Orthorhombic ZrTiCo2Ge2 from first principles

ZrTiCo2Ge2 was derived from ZrCoGe (Pnma) by replacing 50% of the Zr by Ti in an ordered pattern.

Structure relaxed by r2SCAN in the program VASP. Relaxed separately: PBEsol (VASP) and the machine-learned potential PET-OMat-S.

Computing times, on virtual CPUs of a shared Intel Xeon server
Method | k-points | One run
r2SCAN (VASP) | 5×8×4 | not given
r2SCAN (GPAW) | 5×8×4 | 6.3 min on 8 CPUs
PBEsol (VASP) | 5×8×4 | not given
PET-OMat-S | n/a | under 1 s on 1 CPU
One run is the wall time to compute the 12-atom cell from scratch, at fixed geometry with those k-points, plus any analysis of its bands, orbitals and charges, which differs between methods.

The properties listed below are for a state with no moment on Co. The density of states is a broadened average over interpolated bands, and can be 20% or more from the value at the Fermi level itself. The k-mesh alone can make changes of about 3% in the density of states, so its trend here is hardly resolved.

The crystal is orthorhombic (Pmn21). Its primitive cell in extended XYZ format, in Å:
12
Lattice="6.3909 0 0 0 3.8587 0 0 0 7.058" pbc="T T T"
Co 5.518 0.965 3.066
Co 0.899 2.894 4.029
Co 4.068 2.894 6.594
Co 2.297 0.965 0.5
Ge 4.625 0.965 0.747
Ge 1.681 2.894 6.297
Ge 4.961 2.894 4.276
Ge 1.514 0.965 2.769
Zr 3.144 0.965 4.944
Zr 0.051 2.894 1.415
Ti 3.254 2.894 2.09
Ti 6.333 0.965 5.619

Property | Method and value
Formation energy (eV/atom) | r2SCAN gives −0.617, PBEsol gives −0.721, PET-OMat-S gives −0.656
Volume per atom (Å³) | r2SCAN gives 14.50, PBEsol gives 14.25, PET-OMat-S gives 14.79
Bulk modulus (GPa) | PET-OMat-S gives 153
Density of states within 0.4 eV of E_F (states/eV per atom) | r2SCAN gives 0.70, PBEsol gives 0.76

It has no band gap in r2SCAN, and the states at the Fermi level are mainly Co d and Ti d.

At 0 K, PET-OMat-S finds no imaginary vibration in a supercell of 48 atoms. Its r2SCAN energy of mixing from ZrCoGe and TiCoGe in the Pnma structure is +17 meV/atom.